Relaxed structures: CrSnO4

In CrSnO4, every Sn atom was replaced by Si or Pb. Each began in the structure of CrSnO4, and the atoms and the lattice relaxed within its symmetry.

CrPbO4 (Cmmm), held on the lattice of CrSnO4, spin-polarized, relaxed in PBEsol (VASP):
{"group": "Cmmm", "cell": {"a": 6.501, "b": 6.536, "c": 3.055}, "sites": [["Cr", "2b", 0, 0.5, 0], ["O", "4g", 0.2182, 0, 0], ["O", "4j", 0, 0.3255, 0.5], ["Pb", "2d", 0, 0, 0.5]]}
